B6N5Sb (R32)

This crystal was derived from B6N5P (R32; itself made from BN by substitution) by replacing P by Sb.

Method
We optimised the atoms and lattice with plane-wave rev-vdW-DF2 in Quantum ESPRESSO, keeping the symmetry. We then ran the hybrid PBE0@PBE (GPAW), GLLB-SC (GPAW) and optB86b-vdW (VASP) on the result.

Computing times, on virtual CPUs of a shared server
Method | k-points | One run
rev-vdW-DF2 (Quantum ESPRESSO) | 7×7×7 | not given
optB86b-vdW (VASP) | 7×7×7 | not given
GLLB-SC (GPAW) | 7×7×7 | 9.6 min on 2 CPUs
PBE0@PBE (GPAW) | 4×4×4 | 12 min on 4 CPUs
One run is the wall time to compute the 12-atom cell from scratch, at fixed geometry with those k-points, plus any analysis of its bands, orbitals and charges, which differs between methods.

A machine-learned potential finds that this structure, once disturbed, distorts and gains at least 363 meV per atom.

Properties
Property | Method and value
Band gap (eV) | rev-vdW-DF2 gives 1.01, PBE0@PBE gives 2.22, GLLB-SC gives 1.86, optB86b-vdW gives 0.97
Formation energy (eV/atom) | rev-vdW-DF2 gives −0.380
Volume per atom (Å³) | rev-vdW-DF2 gives 10.85
Harmonic-mean electron mass (m_e) | GLLB-SC gives 0.895, optB86b-vdW gives 0.751
Harmonic-mean hole mass (m_e) | GLLB-SC gives 0.39, optB86b-vdW gives 0.35

In rev-vdW-DF2 the gap is indirect; the conduction edge is mainly B p. The tight-binding model GFN1-xTB disagrees on the harmonic-mean hole mass, giving 0.66 m_e.

Structure
The crystal is trigonal (R32). Its primitive cell in POSCAR format:
B6N5Sb
1.0
-2.3705 4.1058 0
2.3705 4.1058 0
-2.3705 -1.3686 -6.6871
B N Sb
6 5 1
Direct
0.0864 0.4136 0.5
0.3348 0.3303 0.9955
0.5 0.5864 0.5
0.6652 0.6697 0.0045
0.9136 0 0.5
0 0 0
0.1666 0.6667 0.5001
0 0.3323 0
0.3323 0.6677 0
0.8334 0.3333 0.4999
0.6677 0 0
0.5 0 0.5